Relaxed structures: MgCu2SnTe4

Superlattices of MgCu2SnTe4 and MgAg2SnTe4 were built with (100) interfaces. Each has n planes of Cu and then n of Ag, and n was varied. Each stands free: its atoms and lattice relaxed, so the two kinds of layer share one in-plane lattice. The two pure crystals are given unstrained, in the same structure.

MgCu2SnTe4 (P-42m), relaxed in PBEsol (VASP):
{"group": "P-42m", "cell": {"a": 6.174, "c": 6.158}, "sites": [["Cu", "2e", 0, 0.5, 0], ["Mg", "1b", 0.5, 0.5, 0.5], ["Sn", "1c", 0, 0, 0.5], ["Te", "4n", 0.254, 0.254, 0.7839]]}

MgCuAgSnTe4 (P222), 1 + 1 superlattice, relaxed in PBEsol (VASP):
{"group": "P222", "cell": {"a": 6.2, "b": 6.222, "c": 6.413}, "sites": [["Ag", "1d", 0, 0, 0.5], ["Cu", "1b", 0.5, 0, 0], ["Mg", "1h", 0.5, 0.5, 0.5], ["Sn", "1c", 0, 0.5, 0], ["Te", "4u", 0.2641, 0.2273, 0.2412]]}

MgCuAgSnTe4 (P2), 2 + 2 superlattice, relaxed in PBEsol (VASP):
{"group": "P2", "cell": {"a": 6.239, "b": 12.601, "c": 6.297, "beta": 90.06}, "sites": [["Ag", "1a", 0, 0.7429, 0], ["Ag", "1b", 0, 0.007, 0.5], ["Cu", "1a", 0, 0.2565, 0], ["Cu", "1b", 0, 0.4931, 0.5], ["Mg", "1d", 0.5, 0.2525, 0.5], ["Mg", "1d", 0.5, 0.7475, 0.5], ["Sn", "1c", 0.5, 0.0052, 0], ["Sn", "1c", 0.5, 0.4947, 0], ["Te", "2e", 0.2156, 0.3722, 0.2542], ["Te", "2e", 0.2274, 0.1372, 0.7621], ["Te", "2e", 0.2286, 0.6155, 0.7325], ["Te", "2e", 0.2393, 0.8754, 0.2507]]}

MgAg2SnTe4 (P-42m), relaxed in r2SCAN (VASP):
{"group": "P-42m", "cell": {"a": 6.415, "c": 6.52}, "sites": [["Ag", "2e", 0, 0.5, 0], ["Mg", "1b", 0.5, 0.5, 0.5], ["Sn", "1c", 0, 0, 0.5], ["Te", "4n", 0.25, 0.25, 0.7533]]}

MgAg2SnTe4 (P-42m), relaxed in PBEsol (VASP):
{"group": "P-42m", "cell": {"a": 6.389, "c": 6.397}, "sites": [["Ag", "2e", 0, 0.5, 0], ["Mg", "1b", 0.5, 0.5, 0.5], ["Sn", "1c", 0, 0, 0.5], ["Te", "4n", 0.2509, 0.2509, 0.7596]]}
